Relaxed structures: Rh3S8

One point defect at a time was put into Rh3S8: S vacancy (3-fold site); S interstitial. The perfect cell has 33 atoms. Its lattice was held, and the atoms relaxed.

A neutral S vacancy (3-fold site) in Rh3S8 (R-3), 33-atom cell, relaxed in r2SCAN:
32
Lattice="-8.0876 0 0 4.0438 -7.0041 0 0 0 9.7368" pbc="T T T"
S -4.9 -0.482 0.327
S -5.246 -4.016 0.366
S -2.031 -2.504 0.374
S -4.056 -6.958 1.154
Rh -1.994 -5.834 1.627
Rh 1.983 -5.842 1.556
Rh -0.008 -2.333 1.631
S 0.013 -4.668 2.165
S -6.075 -2.183 2.907
S -2.841 -0.639 2.881
S -3.247 -4.346 3.014
S -1.167 -1.668 3.598
S -6.036 -0.19 3.585
S 0.032 -4.665 4.307
Rh 0.017 -7.001 4.85
Rh -1.993 -3.506 4.869
Rh 1.996 -3.465 4.877
S -4.036 -2.359 5.357
S 2.03 -6.805 6.112
S -2.864 -5.331 6.127
S 0.856 -1.833 6.159
S -1.181 -6.337 6.833
S 2.055 -4.839 6.809
S -0.839 -2.793 6.849
S -4.034 -2.333 7.537
Rh -4.039 -4.66 8.115
Rh -6.078 -1.159 8.112
Rh -2.031 -1.164 8.104
S -4.043 -6.995 8.693
S 0.839 -6.542 9.344
S -2.047 -4.468 9.414
S 1.169 -2.988 9.386

A neutral S vacancy (3-fold site) in Rh3S8 (R-3), 33-atom cell, relaxed in PBEsol:
32
Lattice="-7.9842 0 0 3.9921 -6.9145 0 0 0 9.6177" pbc="T T T"
S -4.844 -0.495 0.344
S -5.157 -3.957 0.38
S -2.021 -2.454 0.391
S -4.007 -6.871 1.174
Rh 1.957 -5.766 1.537
Rh -1.968 -5.761 1.601
Rh -0.009 -2.306 1.609
S 0.011 -4.609 2.12
S -5.981 -2.173 2.848
S -2.827 -0.638 2.828
S -3.214 -4.268 2.963
S -1.13 -1.642 3.574
S -5.977 -0.17 3.557
S 0.031 -4.604 4.275
Rh 0.015 -6.912 4.793
Rh -1.964 -3.459 4.821
Rh 1.975 -3.424 4.81
S -3.985 -2.33 5.266
S 2.017 -6.741 6.023
S -2.846 -5.268 6.038
S 0.858 -1.789 6.062
S 2.018 -4.766 6.737
S -1.142 -6.251 6.769
S -0.83 -2.78 6.781
S -3.985 -2.303 7.463
Rh -3.988 -4.602 8.017
Rh -2.003 -1.151 8.004
Rh -5.998 -1.145 8.014
S -3.993 -6.909 8.574
S 0.835 -6.435 9.211
S -2.007 -4.425 9.281
S 1.131 -2.954 9.252

A neutral S interstitial in Rh3S8 (R-3), 33-atom cell, relaxed in r2SCAN:
34
Lattice="-8.0876 0 0 4.0438 -7.0041 0 0 0 9.7368" pbc="T T T"
S -5.224 -4.016 0.343
S -2.004 -2.559 0.348
S -4.921 -0.503 0.36
S -0.001 -0.008 1.039
Rh -2.022 -5.848 1.603
Rh 2.02 -5.838 1.576
Rh -0.002 -2.374 1.562
S 0.009 -4.691 2.136
S -3.15 -4.145 2.823
S -6.085 -2.163 2.878
S -2.864 -0.672 2.865
S -4.876 -5.072 3.47
S -1.206 -1.761 3.465
S -6.064 -0.208 3.58
S 0.022 -4.687 4.318
Rh -1.985 -3.492 4.845
Rh 2.042 -3.552 4.873
Rh -4.056 -0.007 4.87
S -4.026 -2.349 5.4
S -0.517 -0.038 5.481
S -2.758 -5.206 6.196
S 0.941 -2.002 6.187
S 1.826 -6.787 6.294
S -1.164 -6.341 6.864
S -0.835 -2.872 6.86
S 1.971 -4.691 6.964
S -4.043 -2.343 7.579
Rh -4.053 -4.651 8.135
Rh -6.058 -1.19 8.119
Rh -2.073 -1.208 8.148
S -0.019 -0.007 8.56
S 0.84 -6.564 9.394
S -2.035 -4.519 9.382
S 1.184 -3.006 9.365

A neutral S interstitial in Rh3S8 (R-3), 33-atom cell, relaxed in PBEsol:
34
Lattice="-7.9842 0 0 3.9921 -6.9145 0 0 0 9.6177" pbc="T T T"
S -5.139 -3.961 0.359
S -1.997 -2.506 0.37
S -4.869 -0.518 0.375
S -0.001 -0.009 1.039
Rh 0.002 -2.339 1.545
Rh -1.996 -5.772 1.582
Rh 1.991 -5.765 1.561
S 0.007 -4.628 2.093
S -3.1 -4.067 2.764
S -5.99 -2.156 2.813
S -2.852 -0.666 2.805
S -1.169 -1.721 3.45
S -4.812 -5.043 3.453
S -6 -0.19 3.549
S 0.021 -4.629 4.304
Rh 2.022 -3.511 4.801
Rh -1.964 -3.441 4.779
Rh -4.008 -0.016 4.794
S -3.978 -2.324 5.305
S -0.435 -0.042 5.451
S -2.742 -5.134 6.113
S 0.94 -1.962 6.095
S 1.787 -6.72 6.213
S -1.12 -6.257 6.806
S -0.844 -2.855 6.801
S 1.926 -4.591 6.907
S -4.001 -2.317 7.512
Rh -4.002 -4.59 8.036
Rh -5.981 -1.173 8.016
Rh -2.052 -1.202 8.051
S -0.025 -0.008 8.376
S -1.996 -4.477 9.249
S 1.137 -2.973 9.226
S 0.834 -6.457 9.261
